ZrVRuSi2 (I-4m2)

This crystal was built from ZrVCoSi2 (I-4m2; itself made from Co2ZrSi2 by substitution) by replacing Co by Ru.

Method
PBEsol: plane-wave DFT (VASP), gave the structure
SevenNet-0: machine-learned potential, relaxed for itself

Computing times, on virtual CPUs of a shared server
Method | k-points | One run
PBEsol (VASP) | 10×10×10 | 1.7 min on 1 CPU
SevenNet-0 | n/a | under 1 s on 1 CPU
One run is the wall time to compute the 5-atom cell from scratch, at fixed geometry with those k-points, plus any analysis of its bands, orbitals and charges, which differs between methods.

The density of states is a broadened average over interpolated bands, and can be 20% or more from the value at the Fermi level itself.

Structure
data_ZrVRuSi2
_symmetry_space_group_name_H-M 'I-4m2'
_symmetry_Int_Tables_number 119
_cell_length_a 3.796
_cell_length_b 3.796
_cell_length_c 10.496
_cell_angle_alpha 90
_cell_angle_beta 90
_cell_angle_gamma 90
loop_
_atom_site_label
_atom_site_fract_x
_atom_site_fract_y
_atom_site_fract_z
Si1 0 0 0.3905
V1 0 0.5 0.25
Ru1 0.5 0 0.25
Zr1 0 0 0

Stability
At 0 K, SevenNet-0 finds no imaginary vibration in a supercell of 40 atoms.

Properties
Method | Formation energy (eV/atom) | Volume per atom (Å³) | Bulk modulus (GPa) | Density of states at E_F (states/eV per atom)
PBEsol | −0.644 | 15.12 | n/a | 0.98
SevenNet-0 | −0.716 | 15.33 | 180 | n/a

It has no band gap in PBEsol.